Relaxed structures: Au2Cu2In3Sn

Biaxial strain was applied to Au2Cu2In3Sn in the (001) plane. Positive strain is tensile. Indices refer to the conventional cell of the ordered crystal (Pmm2). The atoms and the rest of the lattice relaxed, so that the only stress is the imposed one.

Au2Cu2In3Sn (Pmm2), -0.5% biaxial strain in the (001) plane, relaxed in PBE:
{"group": "Pmm2", "cell": {"a": 3.698, "b": 4.193, "c": 10.417}, "sites": [["Au", "1c", 0.5, 0, 0.9084], ["Au", "1d", 0.5, 0.5, 0.0933], ["Cu", "1a", 0, 0, 0.4276], ["Cu", "1b", 0, 0.5, 0.5704], ["In", "1a", 0, 0, 0.1628], ["In", "1b", 0, 0.5, 0.8337], ["In", "1c", 0.5, 0, 0.6349], ["Sn", "1d", 0.5, 0.5, 0.3689]]}

Au2Cu2In3Sn (Pmm2), +0.5% biaxial strain in the (001) plane, relaxed in PBE:
{"group": "Pmm2", "cell": {"a": 3.735, "b": 4.235, "c": 10.32}, "sites": [["Au", "1c", 0.5, 0, 0.9087], ["Au", "1d", 0.5, 0.5, 0.0934], ["Cu", "1a", 0, 0, 0.4279], ["Cu", "1b", 0, 0.5, 0.5699], ["In", "1a", 0, 0, 0.1608], ["In", "1b", 0, 0.5, 0.8352], ["In", "1c", 0.5, 0, 0.6345], ["Sn", "1d", 0.5, 0.5, 0.3696]]}

Au2Cu2In3Sn (Pmm2), +1% biaxial strain in the (001) plane, relaxed in PBE:
{"group": "Pmm2", "cell": {"a": 3.754, "b": 4.256, "c": 10.271}, "sites": [["Au", "1c", 0.5, 0, 0.9088], ["Au", "1d", 0.5, 0.5, 0.0934], ["Cu", "1a", 0, 0, 0.4281], ["Cu", "1b", 0, 0.5, 0.5696], ["In", "1a", 0, 0, 0.1599], ["In", "1b", 0, 0.5, 0.836], ["In", "1c", 0.5, 0, 0.6342], ["Sn", "1d", 0.5, 0.5, 0.37]]}

Au2Cu2In3Sn (Pmm2), +1% biaxial strain in the (001) plane, other dimensions held, relaxed in PBE:
{"group": "Pmm2", "cell": {"a": 3.754, "b": 4.256, "c": 10.369}, "sites": [["Au", "1c", 0.5, 0, 0.9087], ["Au", "1d", 0.5, 0.5, 0.0934], ["Cu", "1a", 0, 0, 0.4282], ["Cu", "1b", 0, 0.5, 0.5695], ["In", "1a", 0, 0, 0.1606], ["In", "1b", 0, 0.5, 0.8354], ["In", "1c", 0.5, 0, 0.6345], ["Sn", "1d", 0.5, 0.5, 0.3697]]}
